Crystal record: Mg3Y3Rh2Zn (P-62m)

The starting structure is a calculated one from the Open Quantum Materials Database.

We optimised the atoms and lattice with plane-wave r2SCAN in our DFT code, keeping the symmetry. We then ran the hybrid HSE06 (our DFT code) on the result. For comparison we relaxed it with PBEsol (our DFT code) and the machine-learned potential PET-OMAD-S.

Computing times, on virtual CPUs of a shared AMD EPYC server
Method | k-points | One run
r2SCAN (our DFT code) | 5×5×8 | 70 s on 1 CPU
r2SCAN (VASP) | 5×5×8 | not given
PBEsol (our DFT code) | 5×5×8 | 39 s on 1 CPU
r2SCAN+D3(BJ) (our DFT code) | 5×5×8 | 39 s on 1 CPU
HSE06 (our DFT code) | 5×5×8 | 3.6 min on 6 CPUs
PET-OMAD-S | n/a | under 1 s on 1 CPU
One run is the wall time to compute the 9-atom cell from scratch, at fixed geometry with those k-points, plus any analysis of its bands, orbitals and charges, which differs between methods.

HSE06 tends to make a metal's bands too wide and its moments too large, so a GGA is often nearer to measurement. The density of states is a broadened average over interpolated bands, and can be 20% or more from the value at the Fermi level itself.

data_Mg3Y3Rh2Zn
_symmetry_space_group_name_H-M 'P-62m'
_symmetry_Int_Tables_number 189
_cell_length_a 7.455
_cell_length_b 7.455
_cell_length_c 3.95
_cell_angle_alpha 90
_cell_angle_beta 90
_cell_angle_gamma 120
loop_
_atom_site_label
_atom_site_fract_x
_atom_site_fract_y
_atom_site_fract_z
Mg1 0 0.7488 0.5
Zn1 0 0 0
Y1 0 0.4187 0
Rh1 0.3333 0.6667 0.5

Property | r2SCAN | HSE06 | PBEsol | PET-OMAD-S
Formation energy (eV/atom) | −0.530 | n/a | −0.481 | −0.498
Volume per atom (Å³) | 21.13 | n/a | 20.55 | 20.54
Bulk modulus (GPa) | n/a | n/a | 77 | 73
Density of states at E_F (states/eV per atom) | 0.59 | 0.50 | 0.61 | n/a
Shear modulus (GPa) | n/a | n/a | 30 | 30
Debye temperature from elasticity (K) | n/a | n/a | 284 | 284
Highest phonon at Γ (cm⁻¹) | n/a | n/a | 277 | 276

It has no band gap in r2SCAN. It has none in HSE06 either.

At 0 K, PBEsol finds no imaginary vibration at the zone centre.